Relaxed structures: Hf3ZrS7Se

A uniaxial stress strained Hf3ZrS7Se along [010]. Positive strain is tensile. Indices refer to the conventional cell of the ordered crystal (Cm). The atoms and the rest of the lattice relaxed, so that the only stress is the imposed one.

Hf3ZrS7Se (Cm), -2.4% uniaxial strain along [010], relaxed in PBE+D3(BJ) (VASP):
{"group": "Cm", "cell": {"a": 24.07, "b": 3.534, "c": 6.296, "beta": 104.73}, "sites": [["Hf", "2a", 0.0007, 0.5, 0.5004], ["Hf", "2a", 0.001, 0, 0.001], ["Hf", "2a", 0.2482, 0.5, 0.7515], ["S", "2a", 0.0635, 0, 0.7301], ["S", "2a", 0.0637, 0.5, 0.231], ["S", "2a", 0.1843, 0.5, 0.0139], ["S", "2a", 0.1854, 0, 0.5209], ["S", "2a", 0.3113, 0, 0.9763], ["S", "2a", 0.438, 0.5, 0.2703], ["S", "2a", 0.4382, 0, 0.7716], ["Se", "2a", 0.319, 0.5, 0.4872], ["Zr", "2a", 0.2468, 0, 0.2458]]}

Hf3ZrS7Se (Cm), -1.2% uniaxial strain along [010], relaxed in PBE+D3(BJ) (VASP):
{"group": "Cm", "cell": {"a": 24.053, "b": 3.578, "c": 6.282, "beta": 104.93}, "sites": [["Hf", "2a", 0.0007, 0.5, 0.5004], ["Hf", "2a", 0.001, 0, 0.001], ["Hf", "2a", 0.2482, 0.5, 0.7513], ["S", "2a", 0.0632, 0, 0.7296], ["S", "2a", 0.0634, 0.5, 0.2306], ["S", "2a", 0.1845, 0.5, 0.0146], ["S", "2a", 0.1856, 0, 0.5214], ["S", "2a", 0.311, 0, 0.9758], ["S", "2a", 0.4382, 0.5, 0.2707], ["S", "2a", 0.4385, 0, 0.772], ["Se", "2a", 0.3188, 0.5, 0.487], ["Zr", "2a", 0.2468, 0, 0.2456]]}

Hf3ZrS7Se (Cm), +1.2% uniaxial strain along [010], relaxed in PBE+D3(BJ) (VASP):
{"group": "Cm", "cell": {"a": 23.956, "b": 3.665, "c": 6.254, "beta": 104.86}, "sites": [["Hf", "2a", 0.0007, 0.5, 0.5011], ["Hf", "2a", 0.001, 0, 0.001], ["Hf", "2a", 0.2481, 0.5, 0.7451], ["S", "2a", 0.0628, 0, 0.3967], ["S", "2a", 0.063, 0.5, 0.8961], ["S", "2a", 0.185, 0.5, 0.3541], ["S", "2a", 0.1861, 0, 0.85], ["S", "2a", 0.3105, 0, 0.6461], ["S", "2a", 0.4386, 0.5, 0.606], ["S", "2a", 0.439, 0, 0.1052], ["Se", "2a", 0.3184, 0.5, 0.1501], ["Zr", "2a", 0.2468, 0, 0.2484]]}

Hf3ZrS7Se (Cm), +2.4% uniaxial strain along [010], relaxed in PBE+D3(BJ) (VASP):
{"group": "Cm", "cell": {"a": 23.879, "b": 3.708, "c": 6.239, "beta": 104.61}, "sites": [["Hf", "2a", 0.0007, 0.5, 0.501], ["Hf", "2a", 0.001, 0, 0.001], ["Hf", "2a", 0.2481, 0.5, 0.7452], ["S", "2a", 0.0625, 0, 0.3965], ["S", "2a", 0.0627, 0.5, 0.8959], ["S", "2a", 0.1852, 0.5, 0.3541], ["S", "2a", 0.1863, 0, 0.8502], ["S", "2a", 0.3103, 0, 0.6459], ["S", "2a", 0.4389, 0.5, 0.6063], ["S", "2a", 0.4392, 0, 0.1054], ["Se", "2a", 0.3182, 0.5, 0.1498], ["Zr", "2a", 0.2468, 0, 0.2487]]}

Hf3ZrS7Se (Cm), +2.4% uniaxial strain along [010], other dimensions held, relaxed in PBE+D3(BJ) (VASP):
{"group": "Cm", "cell": {"a": 24.029, "b": 3.708, "c": 6.268, "beta": 105.1}, "sites": [["Hf", "2a", 0.0007, 0.5, 0.501], ["Hf", "2a", 0.001, 0, 0.001], ["Hf", "2a", 0.2481, 0.5, 0.7451], ["S", "2a", 0.0622, 0, 0.3976], ["S", "2a", 0.0624, 0.5, 0.8971], ["S", "2a", 0.1856, 0.5, 0.3529], ["S", "2a", 0.1866, 0, 0.849], ["S", "2a", 0.3099, 0, 0.6471], ["S", "2a", 0.4393, 0.5, 0.605], ["S", "2a", 0.4395, 0, 0.1043], ["Se", "2a", 0.3179, 0.5, 0.1511], ["Zr", "2a", 0.2468, 0, 0.2486]]}
